Relaxed structures: SiO2

A uniaxial stress strained SiO2 along [010]. Positive strain is tensile. The atoms and the rest of the lattice relaxed, so that the only stress is the imposed one.

SiO2 (C2221), relaxed in revPBE (our DFT code):
{"group": "C222_1", "cell": {"a": 5.102, "b": 8.946, "c": 8.496}, "sites": [["O", "4a", 0.1487, 0.5, 0.5], ["O", "4b", 0, 0.3418, 0.25], ["O", "8c", 0.2003, 0.2824, 0.9661], ["Si", "8c", 0.0601, 0.3351, 0.4373]]}

SiO2 (C2221), relaxed in revPBE+D3(BJ) (SIESTA):
{"group": "C222_1", "cell": {"a": 4.578, "b": 8.702, "c": 7.889}, "sites": [["O", "4a", 0.1989, 0, 0], ["O", "4b", 0, 0.3668, 0.25], ["O", "8c", 0.1113, 0.2954, 0.9256], ["Si", "8c", 0.143, 0.3408, 0.4361]]}

SiO2 (C2221), +1.5% uniaxial strain along [010], relaxed in PBEsol (VASP):
{"group": "C222_1", "cell": {"a": 5.008, "b": 9.003, "c": 8.287}, "sites": [["O", "4a", 0.1665, 0.5, 0.5], ["O", "4b", 0, 0.3433, 0.25], ["O", "8c", 0.1643, 0.275, 0.9546], ["Si", "8c", 0.0826, 0.3359, 0.4376]]}

SiO2 (C2221), +1.5% uniaxial strain along [010], relaxed in revPBE (our DFT code):
{"group": "C222_1", "cell": {"a": 5.095, "b": 9.088, "c": 8.438}, "sites": [["O", "4a", 0.1458, 0.5, 0.5], ["O", "4b", 0, 0.342, 0.25], ["O", "8c", 0.1832, 0.275, 0.9617], ["Si", "8c", 0.0679, 0.3356, 0.4377]]}

SiO2 (C2221), +1.5% uniaxial strain along [010], relaxed in revPBE+D3(BJ) (SIESTA):
{"group": "C222_1", "cell": {"a": 4.566, "b": 8.824, "c": 7.864}, "sites": [["O", "4a", 0.2019, 0, 0], ["O", "4b", 0, 0.3675, 0.25], ["O", "8c", 0.1088, 0.2926, 0.925], ["Si", "8c", 0.1438, 0.3414, 0.4366]]}

SiO2 (C2221), +3% uniaxial strain along [010], relaxed in PBEsol (VASP):
{"group": "C222_1", "cell": {"a": 4.997, "b": 9.136, "c": 8.235}, "sites": [["O", "4a", 0.1588, 0.5, 0.5], ["O", "4b", 0, 0.3422, 0.25], ["O", "8c", 0.1493, 0.2672, 0.9518], ["Si", "8c", 0.0882, 0.3361, 0.438]]}

SiO2 (C2221), +3% uniaxial strain along [010], relaxed in revPBE (our DFT code):
{"group": "C222_1", "cell": {"a": 5.09, "b": 9.222, "c": 8.399}, "sites": [["O", "4a", 0.1369, 0.5, 0.5], ["O", "4b", 0, 0.3414, 0.25], ["O", "8c", 0.1703, 0.2675, 0.9594], ["Si", "8c", 0.0721, 0.3359, 0.4381]]}

SiO2 (C2221), +3% uniaxial strain along [010], relaxed in revPBE+D3(BJ) (SIESTA):
{"group": "C222_1", "cell": {"a": 4.556, "b": 8.955, "c": 7.847}, "sites": [["O", "4a", 0.2066, 0, 0], ["O", "4b", 0, 0.3675, 0.25], ["O", "8c", 0.1052, 0.2892, 0.9245], ["Si", "8c", 0.1448, 0.3418, 0.437]]}

SiO2 (C2221), +4.5% uniaxial strain along [010], relaxed in PBEsol (VASP):
{"group": "C222_1", "cell": {"a": 4.989, "b": 9.269, "c": 8.205}, "sites": [["O", "4a", 0.1424, 0.5, 0.5], ["O", "4b", 0, 0.34, 0.25], ["O", "8c", 0.1362, 0.2579, 0.951], ["Si", "8c", 0.0906, 0.3361, 0.4384]]}

SiO2 (C2221), +4.5% uniaxial strain along [010], relaxed in revPBE (our DFT code):
{"group": "C222_1", "cell": {"a": 5.085, "b": 9.357, "c": 8.374}, "sites": [["O", "4a", 0.1212, 0.5, 0.5], ["O", "4b", 0, 0.3401, 0.25], ["O", "8c", 0.1589, 0.2587, 0.9587], ["Si", "8c", 0.0737, 0.3361, 0.4385]]}

SiO2 (C2221), +4.5% uniaxial strain along [010], relaxed in r2SCAN+D3(BJ) (our DFT code):
{"group": "C222_1", "cell": {"a": 4.849, "b": 9.162, "c": 8.009}, "sites": [["O", "4a", 0.1892, 0.5, 0.5], ["O", "4b", 0, 0.3455, 0.25], ["O", "8c", 0.1207, 0.2665, 0.9418], ["Si", "8c", 0.1108, 0.3374, 0.4381]]}

SiO2 (C2221), +4.5% uniaxial strain along [010], relaxed in revPBE+D3(BJ) (SIESTA):
{"group": "C222_1", "cell": {"a": 4.531, "b": 9.085, "c": 7.825}, "sites": [["O", "4a", 0.21, 0, 0], ["O", "4b", 0, 0.3685, 0.25], ["O", "8c", 0.1036, 0.2868, 0.9242], ["Si", "8c", 0.1454, 0.3426, 0.4375]]}

SiO2 (C2221), +4.5% uniaxial strain along [010], other dimensions held, relaxed in PBEsol (VASP):
{"group": "C222_1", "cell": {"a": 5.002, "b": 9.269, "c": 8.326}, "sites": [["O", "4a", 0.1317, 0.5, 0.5], ["O", "4b", 0, 0.3409, 0.25], ["O", "8c", 0.1524, 0.2602, 0.9561], ["Si", "8c", 0.0795, 0.3364, 0.4378]]}

SiO2 (C2221), +4.5% uniaxial strain along [010], other dimensions held, relaxed in revPBE (our DFT code):
{"group": "C222_1", "cell": {"a": 5.098, "b": 9.357, "c": 8.482}, "sites": [["O", "4a", 0.1087, 0.5, 0.5], ["O", "4b", 0, 0.3404, 0.25], ["O", "8c", 0.1744, 0.2602, 0.9641], ["Si", "8c", 0.0627, 0.3363, 0.4379]]}

SiO2 (C2221), +4.5% uniaxial strain along [010], other dimensions held, relaxed in revPBE+D3(BJ) (SIESTA):
{"group": "C222_1", "cell": {"a": 4.581, "b": 9.085, "c": 7.891}, "sites": [["O", "4a", 0.2202, 0, 0], ["O", "4b", 0, 0.3651, 0.25], ["O", "8c", 0.1058, 0.2855, 0.9259], ["Si", "8c", 0.141, 0.3418, 0.4374]]}
